Relaxed structures: LaPdCuZn

Biaxial strain was applied to LaPdCuZn in the (0001) plane. Positive strain is tensile. The atoms and the rest of the lattice relaxed, so that the only stress is the imposed one.

LaPdCuZn (R3m), relaxed in PBEsol:
{"group": "R3m", "cell": {"a": 4.326, "c": 14.359}, "sites": [["Cu", "3a", 0, 0, 0.7971], ["La", "3a", 0, 0, 0.0001], ["Pd", "3a", 0, 0, 0.2071], ["Zn", "3a", 0, 0, 0.498]]}

LaPdCuZn (R3m), relaxed in r2SCAN+rVV10:
{"group": "R3m", "cell": {"a": 4.338, "c": 14.517}, "sites": [["Cu", "3a", 0, 0, 0.2024], ["La", "3a", 0, 0, 0.9997], ["Pd", "3a", 0, 0, 0.7933], ["Zn", "3a", 0, 0, 0.5021]]}

LaPdCuZn (R3m), relaxed in HSE06:
{"group": "R3m", "cell": {"a": 4.431, "c": 14.438}, "sites": [["Cu", "3a", 0, 0, 0.2034], ["La", "3a", 0, 0, 0.001], ["Pd", "3a", 0, 0, 0.7949], ["Zn", "3a", 0, 0, 0.4983]]}

LaPdCuZn (R3m), -0.5% biaxial strain in the (0001) plane, relaxed in r2SCAN:
{"group": "R3m", "cell": {"a": 4.337, "c": 14.697}, "sites": [["Cu", "3a", 0, 0, 0.2018], ["La", "3a", 0, 0, 0.9997], ["Pd", "3a", 0, 0, 0.7939], ["Zn", "3a", 0, 0, 0.5022]]}

LaPdCuZn (R3m), -0.5% biaxial strain in the (0001) plane, relaxed in PBEsol:
{"group": "R3m", "cell": {"a": 4.304, "c": 14.433}, "sites": [["Cu", "3a", 0, 0, 0.2028], ["La", "3a", 0, 0, 0.9997], ["Pd", "3a", 0, 0, 0.7925], ["Zn", "3a", 0, 0, 0.5026]]}

LaPdCuZn (R3m), -0.5% biaxial strain in the (0001) plane, relaxed in r2SCAN+rVV10:
{"group": "R3m", "cell": {"a": 4.316, "c": 14.6}, "sites": [["Cu", "3a", 0, 0, 0.2023], ["La", "3a", 0, 0, 0.9996], ["Pd", "3a", 0, 0, 0.7929], ["Zn", "3a", 0, 0, 0.5028]]}

LaPdCuZn (R3m), -0.5% biaxial strain in the (0001) plane, relaxed in HSE06:
{"group": "R3m", "cell": {"a": 4.409, "c": 14.495}, "sites": [["Cu", "3a", 0, 0, 0.7967], ["La", "3a", 0, 0, 0.9991], ["Pd", "3a", 0, 0, 0.2054], ["Zn", "3a", 0, 0, 0.5012]]}

LaPdCuZn (R3m), -1% biaxial strain in the (0001) plane, relaxed in r2SCAN:
{"group": "R3m", "cell": {"a": 4.315, "c": 14.781}, "sites": [["Cu", "3a", 0, 0, 0.7982], ["La", "3a", 0, 0, 0.0005], ["Pd", "3a", 0, 0, 0.2065], ["Zn", "3a", 0, 0, 0.4971]]}

LaPdCuZn (R3m), -1% biaxial strain in the (0001) plane, relaxed in PBEsol:
{"group": "R3m", "cell": {"a": 4.283, "c": 14.511}, "sites": [["Cu", "3a", 0, 0, 0.2027], ["La", "3a", 0, 0, 0.9995], ["Pd", "3a", 0, 0, 0.7921], ["Zn", "3a", 0, 0, 0.5033]]}

LaPdCuZn (R3m), -1% biaxial strain in the (0001) plane, relaxed in r2SCAN+rVV10:
{"group": "R3m", "cell": {"a": 4.294, "c": 14.685}, "sites": [["Cu", "3a", 0, 0, 0.7978], ["La", "3a", 0, 0, 0.0006], ["Pd", "3a", 0, 0, 0.2074], ["Zn", "3a", 0, 0, 0.4966]]}

LaPdCuZn (R3m), -1% biaxial strain in the (0001) plane, relaxed in HSE06:
{"group": "R3m", "cell": {"a": 4.387, "c": 14.556}, "sites": [["Cu", "3a", 0, 0, 0.7968], ["La", "3a", 0, 0, 0.9992], ["Pd", "3a", 0, 0, 0.2058], ["Zn", "3a", 0, 0, 0.5006]]}

LaPdCuZn (R3m), -1.5% biaxial strain in the (0001) plane, relaxed in r2SCAN:
{"group": "R3m", "cell": {"a": 4.294, "c": 14.87}, "sites": [["Cu", "3a", 0, 0, 0.2017], ["La", "3a", 0, 0, 0.9993], ["Pd", "3a", 0, 0, 0.793], ["Zn", "3a", 0, 0, 0.5035]]}

LaPdCuZn (R3m), -1.5% biaxial strain in the (0001) plane, relaxed in PBEsol:
{"group": "R3m", "cell": {"a": 4.261, "c": 14.595}, "sites": [["Cu", "3a", 0, 0, 0.2026], ["La", "3a", 0, 0, 0.9994], ["Pd", "3a", 0, 0, 0.7917], ["Zn", "3a", 0, 0, 0.5039]]}

LaPdCuZn (R3m), -1.5% biaxial strain in the (0001) plane, relaxed in r2SCAN+rVV10:
{"group": "R3m", "cell": {"a": 4.273, "c": 14.775}, "sites": [["Cu", "3a", 0, 0, 0.2022], ["La", "3a", 0, 0, 0.9992], ["Pd", "3a", 0, 0, 0.7921], ["Zn", "3a", 0, 0, 0.504]]}

LaPdCuZn (R3m), -1.5% biaxial strain in the (0001) plane, relaxed in HSE06:
{"group": "R3m", "cell": {"a": 4.365, "c": 14.62}, "sites": [["Cu", "3a", 0, 0, 0.7969], ["La", "3a", 0, 0, 0.9993], ["Pd", "3a", 0, 0, 0.2062], ["Zn", "3a", 0, 0, 0.5]]}

LaPdCuZn (R3m), -1.5% biaxial strain in the (0001) plane, other dimensions held, relaxed in r2SCAN:
{"group": "R3m", "cell": {"a": 4.294, "c": 14.614}, "sites": [["Cu", "3a", 0, 0, 0.2025], ["La", "3a", 0, 0, 0.9993], ["Pd", "3a", 0, 0, 0.7922], ["Zn", "3a", 0, 0, 0.5035]]}

LaPdCuZn (R3m), -1.5% biaxial strain in the (0001) plane, other dimensions held, relaxed in PBEsol:
{"group": "R3m", "cell": {"a": 4.261, "c": 14.359}, "sites": [["Cu", "3a", 0, 0, 0.2035], ["La", "3a", 0, 0, 0.9994], ["Pd", "3a", 0, 0, 0.7908], ["Zn", "3a", 0, 0, 0.5039]]}

LaPdCuZn (R3m), -1.5% biaxial strain in the (0001) plane, other dimensions held, relaxed in r2SCAN+rVV10:
{"group": "R3m", "cell": {"a": 4.273, "c": 14.518}, "sites": [["Cu", "3a", 0, 0, 0.2031], ["La", "3a", 0, 0, 0.9992], ["Pd", "3a", 0, 0, 0.7913], ["Zn", "3a", 0, 0, 0.5041]]}

LaPdCuZn (R3m), -1.5% biaxial strain in the (0001) plane, other dimensions held, relaxed in HSE06:
{"group": "R3m", "cell": {"a": 4.365, "c": 14.437}, "sites": [["Cu", "3a", 0, 0, 0.7961], ["La", "3a", 0, 0, 0.9994], ["Pd", "3a", 0, 0, 0.2069], ["Zn", "3a", 0, 0, 0.5]]}
